Ti6GaSn2 (P-62m)

The starting structure is a calculated one from the Alexandria database (agm003487134).

Structure relaxed by r2SCAN in our DFT code. Relaxed separately: the hybrid HSE06 (our DFT code) and PBEsol (our DFT code).

Computing times, on virtual CPUs of a shared AMD EPYC server
Method | k-points | One run
r2SCAN (our DFT code) | 5×5×9 | 45 s on 1 CPU
PBEsol (our DFT code) | 5×5×9 | 27 s on 1 CPU
MS-B86bl (VASP) | 5×5×9 | not given
rSCAN (GPAW) | 5×5×9 | not given
HSE06 (our DFT code) | 5×5×9 | 58 s on 6 CPUs
PBEsol+DMFT (w2dynamics) | 12×6×6 | not given
One run is the wall time to compute the 9-atom cell from scratch, at fixed geometry with those k-points, plus any analysis of its bands, orbitals and charges, which differs between methods. DMFT's k-points and times are for primitive cells, which can have fewer atoms, and one run covers its bands and all the iterations of its loop.

The resistivity is only the part that phonons cause in a perfect, ordered crystal, by the Boltzmann equation with harmonic phonons and no thermal expansion. In tests, half of 74 compounds measured 1.1 to 2 times r2SCAN's value, or 1.2 to 2.1 times PBEsol's, in part from their defects. A quarter measured more, carbides often several times as much, and a few about a third less than was computed. The mean over directions is the inverse of the mean conductivity, and is near a polycrystal's value. HSE06 tends to make a metal's bands too wide and its moments too large, so a GGA is often nearer to measurement.

The crystal is hexagonal (P-62m). Its primitive cell in extended XYZ format, in Å:
9
Lattice="7.264 0 0 -3.632 6.2908 0 0 0 3.5748" pbc="T T T"
Ti 2.831 0 0
Ti 2.217 3.839 0
Ti -1.415 2.452 0
Ti 5.472 0 1.787
Ti 0.896 1.552 1.787
Ti -2.736 4.739 1.787
Ga 0 0 0
Sn 0 4.194 1.787
Sn 3.632 2.097 1.787

Formation energy (eV/atom): r2SCAN gives −0.384, HSE06 gives −0.365, PBEsol gives −0.388
Volume per atom (Å³): r2SCAN gives 18.15, HSE06 gives 17.95, PBEsol gives 17.71
Resistivity from phonons at 300 K (mean over directions), in μΩ cm: r2SCAN gives 55.8, PBEsol gives 57.1
Bulk modulus (GPa): PBEsol gives 121

It has no band gap in r2SCAN, and the states at the Fermi level are mainly Ti d. It has none in HSE06 either. Dynamical mean-field theory (PBEsol+DMFT in w2dynamics; U = 3.7 eV and J = 0.57 eV on Ti d) describes the paramagnet at 600 K. Such results depend on U and J. The paramagnet is a Fermi liquid. It has a mass enhancement of 1.3 and no large unscreened d moment.

At 0 K, r2SCAN finds no imaginary vibration in a supercell of 144 atoms.